Relaxed structures: Sr2PtNiO6

One point defect at a time was put into Sr2PtNiO6: O vacancy; Pt-on-Ni antisite; Sr vacancy. The perfect cell has 40 atoms. Its lattice was held, and the atoms relaxed.

A neutral O vacancy in Sr2PtNiO6 (R-3), 40-atom cell, relaxed in r2SCAN:
39
Lattice="0.1873 -6.289 -4.5461 5.4034 3.1997 -4.5628 5.4233 -3.3175 4.4537" pbc="T T T"
O 6.738 -3.792 -7.746
Sr 5.564 -3.155 -5.724
O 4.27 -1.047 -5.63
O 8.272 -3.374 -5.421
O 2.883 -3.243 -5.374
O 5.495 1.467 -5.411
Ni 5.572 -6.33 -4.621
O 5.681 -4.615 -3.731
O 9.467 -6.856 -3.6
O 2.997 0.052 -3.573
O 4.088 -6.778 -3.488
Sr 2.746 -4.772 -3.459
O 6.675 -2.062 -3.454
Sr 8.202 -4.768 -3.425
Sr 5.53 0.074 -3.447
O 6.707 -7.189 -3.27
O 1.578 -2.163 -3.259
O 9.369 -2.28 -3.241
Pt 8.317 -7.992 -2.374
Pt 10.907 -3.263 -2.385
Pt 5.373 -3.146 -2.402
O 1.566 -4.213 -1.417
O 4.316 0.747 -1.422
Sr 5.534 -6.388 -1.275
O 6.935 -4.111 -1.257
O 4.224 -4.312 -1.235
Sr 8.158 -1.711 -1.163
Sr 2.781 -1.543 -1.168
O 6.948 0.402 -1.153
O 1.518 0.507 -1.096
O 5.341 -1.772 -0.95
Ni 8.174 -4.838 -0.169
Ni 5.582 -9.58 -0.123
Ni 2.778 -4.789 -0.078
O 5.53 -7.835 0.683
O 2.783 -3.041 0.723
Sr 5.509 -3.343 0.986
Pt 2.722 -1.671 2.222
O 4.298 -2.644 2.999

A neutral O vacancy in Sr2PtNiO6 (R-3), 40-atom cell, relaxed in PBEsol:
39
Lattice="0.2028 -6.2676 -4.5307 5.3771 3.1844 -4.5606 5.397 -3.3202 4.4385" pbc="T T T"
O 6.73 -3.803 -7.721
Pt 2.908 -4.661 -6.797
Sr 5.552 -3.134 -5.739
O 4.283 -1.056 -5.616
O 8.24 -3.385 -5.401
O 5.429 1.446 -5.399
O 2.911 -3.255 -5.329
Ni 8.157 -1.595 -4.614
O 5.451 -4.549 -3.777
O 9.445 -6.845 -3.57
O 6.563 -2.071 -3.575
O 2.971 0.095 -3.608
Sr 5.497 0.078 -3.45
O 4.101 -6.786 -3.433
Sr 2.786 -4.785 -3.446
Sr 8.177 -4.786 -3.439
O 1.543 -2.101 -3.253
O 6.703 -7.134 -3.224
O 9.316 -2.28 -3.229
Pt 5.457 -3.161 -2.362
Pt 8.088 1.506 -2.333
O 1.616 -4.138 -1.447
O 4.292 0.685 -1.447
Sr 5.506 -6.382 -1.255
O 4.219 -4.31 -1.284
O 6.943 -4.122 -1.308
Sr 8.185 -1.703 -1.151
Sr 2.767 -1.569 -1.16
O 6.942 0.374 -1.124
O 1.522 0.477 -1.11
O 5.268 -1.783 -0.949
Ni 8.154 -4.854 -0.169
Ni 5.594 -9.562 -0.115
Ni 5.393 -0.062 -0.074
O 5.486 -7.814 0.682
O 2.758 -3.033 0.738
Sr 5.485 -3.325 0.998
Pt 5.493 -6.459 2.163
O 4.282 -2.654 2.99

A neutral Pt-on-Ni antisite in Sr2PtNiO6 (R-3), 40-atom cell, relaxed in r2SCAN:
{"group": "R-3", "cell": {"a": 11.125, "c": 13.075}, "sites": [["Ni", "9e", 0, 0.5, 0], ["O", "18f", 0.0024, 0.7199, 0.7413], ["O", "18f", 0.01, 0.7873, 0.2454], ["O", "18f", 0.0392, 0.8728, 0.9162], ["O", "18f", 0.0607, 0.1708, 0.4151], ["Pt", "3a", 0, 0, 0], ["Pt", "3b", 0, 0, 0.5], ["Pt", "9d", 0, 0.5, 0.5], ["Sr", "6c", 0, 0, 0.2509], ["Sr", "18f", 0.0106, 0.503, 0.2494]]}

A neutral Pt-on-Ni antisite in Sr2PtNiO6 (R-3), 40-atom cell, relaxed in PBEsol:
{"group": "R-3", "cell": {"a": 11.104, "c": 12.992}, "sites": [["Ni", "9e", 0, 0.5, 0], ["O", "18f", 0.0038, 0.284, 0.7408], ["O", "18f", 0.0089, 0.2208, 0.2455], ["O", "18f", 0.0374, 0.1663, 0.9161], ["O", "18f", 0.059, 0.8887, 0.4152], ["Pt", "3a", 0, 0, 0], ["Pt", "3b", 0, 0, 0.5], ["Pt", "9d", 0, 0.5, 0.5], ["Sr", "6c", 0, 0, 0.2512], ["Sr", "18f", 0.011, 0.5085, 0.2491]]}

A neutral Sr vacancy in Sr2PtNiO6 (R-3), 40-atom cell, relaxed in r2SCAN:
{"group": "R3", "cell": {"a": 11.125, "c": 13.075}, "sites": [["Ni", "3a", 0, 0, 0.0073], ["Ni", "9b", 0.0069, 0.5015, 0.997], ["O", "9b", 0.0016, 0.2243, 0.7484], ["O", "9b", 0.0016, 0.7944, 0.2566], ["O", "9b", 0.004, 0.2829, 0.2507], ["O", "9b", 0.0511, 0.6694, 0.4165], ["O", "9b", 0.0561, 0.8887, 0.9147], ["O", "9b", 0.0616, 0.1821, 0.4261], ["O", "9b", 0.1688, 0.113, 0.5854], ["O", "9b", 0.1716, 0.0589, 0.0705], ["Pt", "3a", 0, 0, 0.4913], ["Pt", "9b", 0.1682, 0.8256, 0.8353], ["Sr", "3a", 0, 0, 0.7488], ["Sr", "9b", 0.0005, 0.4968, 0.7507], ["Sr", "9b", 0.1661, 0.8327, 0.5825]]}

A neutral Sr vacancy in Sr2PtNiO6 (R-3), 40-atom cell, relaxed in PBEsol:
{"group": "R3", "cell": {"a": 11.104, "c": 12.992}, "sites": [["Ni", "3a", 0, 0, 0.9928], ["Ni", "9b", 0.169, 0.3409, 0.3367], ["O", "9b", 0.0031, 0.7157, 0.2498], ["O", "9b", 0.0527, 0.383, 0.416], ["O", "9b", 0.0538, 0.8867, 0.4135], ["O", "9b", 0.0586, 0.1728, 0.9303], ["O", "9b", 0.1124, 0.4435, 0.9183], ["O", "9b", 0.129, 0.6676, 0.4104], ["O", "9b", 0.168, 0.1136, 0.0853], ["O", "9b", 0.1812, 0.0595, 0.5736], ["Pt", "3a", 0, 0, 0.5082], ["Pt", "9b", 0.0093, 0.5078, 0.4983], ["Sr", "3a", 0, 0, 0.2504], ["Sr", "9b", 0.1632, 0.3343, 0.5827], ["Sr", "9b", 0.1662, 0.8325, 0.0844]]}
